Relaxed structures: Pb2SnSSe2

In Pb2SnSSe2, a fraction x of the Pb atoms was replaced by Ge. Every composition used one cell of 12 atoms with 4 of these sites, and the atoms and the lattice relaxed.

Pb2SnSSe2 (Fmm2), relaxed in r2SCAN (our DFT code):
{"group": "Fmm2", "cell": {"a": 6.071, "b": 6.072, "c": 18.142}, "sites": [["Pb", "4a", 0, 0, 0.3297], ["Pb", "4a", 0, 0, 0.6655], ["S", "4a", 0, 0, 0.1633], ["Se", "4a", 0, 0, 0.5005], ["Se", "4a", 0, 0, 0.8372], ["Sn", "4a", 0, 0, 0.0037]]}

Pb2SnSSe2 (Fmm2), relaxed in rev-vdW-DF2 (VASP):
{"group": "Fmm2", "cell": {"a": 6.05, "b": 6.05, "c": 18.083}, "sites": [["Pb", "4a", 0, 0, 0.3287], ["Pb", "4a", 0, 0, 0.6663], ["S", "4a", 0, 0, 0.1636], ["Se", "4a", 0, 0, 0.5], ["Se", "4a", 0, 0, 0.8377], ["Sn", "4a", 0, 0, 0.0037]]}

Pb3GeSn2S2Se4 (Amm2), unstable to distortion according to a learned potential, relaxed in PBEsol (our DFT code):
{"group": "Amm2", "cell": {"a": 5.911, "b": 5.909, "c": 17.795}, "sites": [["Ge", "2a", 0, 0, 0.6759], ["Pb", "2a", 0, 0, 0.3367], ["Pb", "2b", 0.5, 0, 0.1732], ["Pb", "2b", 0.5, 0, 0.832], ["S", "2a", 0, 0, 0.8144], ["S", "2b", 0.5, 0, 0.3367], ["Se", "2a", 0, 0, 0.1613], ["Se", "2a", 0, 0, 0.5022], ["Se", "2b", 0.5, 0, 0.0002], ["Se", "2b", 0.5, 0, 0.6628], ["Sn", "2a", 0, 0, 0.0049], ["Sn", "2b", 0.5, 0, 0.4997]]}

Pb3GeSn2S2Se4 (Amm2), unstable to distortion according to a learned potential, relaxed in rev-vdW-DF2 (VASP):
{"group": "Amm2", "cell": {"a": 5.979, "b": 5.977, "c": 17.997}, "sites": [["Ge", "2a", 0, 0, 0.6771], ["Pb", "2a", 0, 0, 0.3366], ["Pb", "2b", 0.5, 0, 0.173], ["Pb", "2b", 0.5, 0, 0.8323], ["S", "2a", 0, 0, 0.8156], ["S", "2b", 0.5, 0, 0.3356], ["Se", "2a", 0, 0, 0.1615], ["Se", "2a", 0, 0, 0.5009], ["Se", "2b", 0.5, 0, 0.6628], ["Se", "2b", 0.5, 0, 0.9995], ["Sn", "2a", 0, 0, 0.0051], ["Sn", "2b", 0.5, 0, 0.5]]}

PbGeSnSSe2 (Amm2), unstable to distortion according to a learned potential, relaxed in PBEsol (our DFT code):
{"group": "Amm2", "cell": {"a": 5.844, "b": 5.836, "c": 17.403}, "sites": [["Ge", "2a", 0, 0, 0.328], ["Ge", "2b", 0.5, 0, 0.1788], ["Pb", "2a", 0, 0, 0.6673], ["Pb", "2b", 0.5, 0, 0.8358], ["S", "2a", 0, 0, 0.8367], ["S", "2b", 0.5, 0, 0.3236], ["Se", "2a", 0, 0, 0.1753], ["Se", "2a", 0, 0, 0.4912], ["Se", "2b", 0.5, 0, 0.0083], ["Se", "2b", 0.5, 0, 0.6626], ["Sn", "2a", 0, 0, 0.9948], ["Sn", "2b", 0.5, 0, 0.4976]]}

PbGeSnSSe2 (Amm2), unstable to distortion according to a learned potential, relaxed in rev-vdW-DF2 (VASP):
{"group": "Amm2", "cell": {"a": 5.914, "b": 5.907, "c": 17.615}, "sites": [["Ge", "2a", 0, 0, 0.6718], ["Ge", "2b", 0.5, 0, 0.8208], ["Pb", "2a", 0, 0, 0.3321], ["Pb", "2b", 0.5, 0, 0.1643], ["S", "2a", 0, 0, 0.1635], ["S", "2b", 0.5, 0, 0.6763], ["Se", "2a", 0, 0, 0.5082], ["Se", "2a", 0, 0, 0.8253], ["Se", "2b", 0.5, 0, 0.3376], ["Se", "2b", 0.5, 0, 0.9934], ["Sn", "2a", 0, 0, 0.005], ["Sn", "2b", 0.5, 0, 0.5018]]}

PbGe3Sn2S2Se4 (Amm2), unstable to distortion according to a learned potential, relaxed in PBEsol (our DFT code):
{"group": "Amm2", "cell": {"a": 5.743, "b": 5.739, "c": 17.376}, "sites": [["Ge", "2a", 0, 0, 0.3308], ["Ge", "2a", 0, 0, 0.6804], ["Ge", "2b", 0.5, 0, 0.179], ["Pb", "2b", 0.5, 0, 0.8367], ["S", "2a", 0, 0, 0.8197], ["S", "2b", 0.5, 0, 0.3217], ["Se", "2a", 0, 0, 0.1681], ["Se", "2a", 0, 0, 0.4832], ["Se", "2b", 0.5, 0, 0.007], ["Se", "2b", 0.5, 0, 0.6639], ["Sn", "2a", 0, 0, 0.0071], ["Sn", "2b", 0.5, 0, 0.5023]]}

PbGe3Sn2S2Se4 (Amm2), unstable to distortion according to a learned potential, relaxed in rev-vdW-DF2 (VASP):
{"group": "Amm2", "cell": {"a": 5.82, "b": 5.817, "c": 17.614}, "sites": [["Ge", "2a", 0, 0, 0.3193], ["Ge", "2a", 0, 0, 0.668], ["Ge", "2b", 0.5, 0, 0.8204], ["Pb", "2b", 0.5, 0, 0.1638], ["S", "2a", 0, 0, 0.18], ["S", "2b", 0.5, 0, 0.6779], ["Se", "2a", 0, 0, 0.5166], ["Se", "2a", 0, 0, 0.8324], ["Se", "2b", 0.5, 0, 0.3365], ["Se", "2b", 0.5, 0, 0.9949], ["Sn", "2a", 0, 0, 0.9927], ["Sn", "2b", 0.5, 0, 0.4974]]}

Ge2SnSSe2 (I4mm), relaxed in r2SCAN (our DFT code):
{"group": "I4mm", "cell": {"a": 4.048, "c": 17.503}, "sites": [["Ge", "2a", 0, 0, 0.3335], ["Ge", "2a", 0, 0, 0.6861], ["S", "2a", 0, 0, 0.8228], ["Se", "2a", 0, 0, 0.1682], ["Se", "2a", 0, 0, 0.4818], ["Sn", "2a", 0, 0, 0.0075]]}

Ge2SnSSe2 (I4mm), relaxed in PBEsol (our DFT code):
{"group": "I4mm", "cell": {"a": 3.998, "c": 17.137}, "sites": [["Ge", "2a", 0, 0, 0.3321], ["Ge", "2a", 0, 0, 0.6836], ["S", "2a", 0, 0, 0.8253], ["Se", "2a", 0, 0, 0.1692], ["Se", "2a", 0, 0, 0.4862], ["Sn", "2a", 0, 0, 0.0036]]}

Ge2SnSSe2 (I4mm), relaxed in rev-vdW-DF2 (VASP):
{"group": "I4mm", "cell": {"a": 4.055, "c": 17.369}, "sites": [["Ge", "2a", 0, 0, 0.3327], ["Ge", "2a", 0, 0, 0.6833], ["S", "2a", 0, 0, 0.8252], ["Se", "2a", 0, 0, 0.1684], ["Se", "2a", 0, 0, 0.4866], ["Sn", "2a", 0, 0, 0.0038]]}
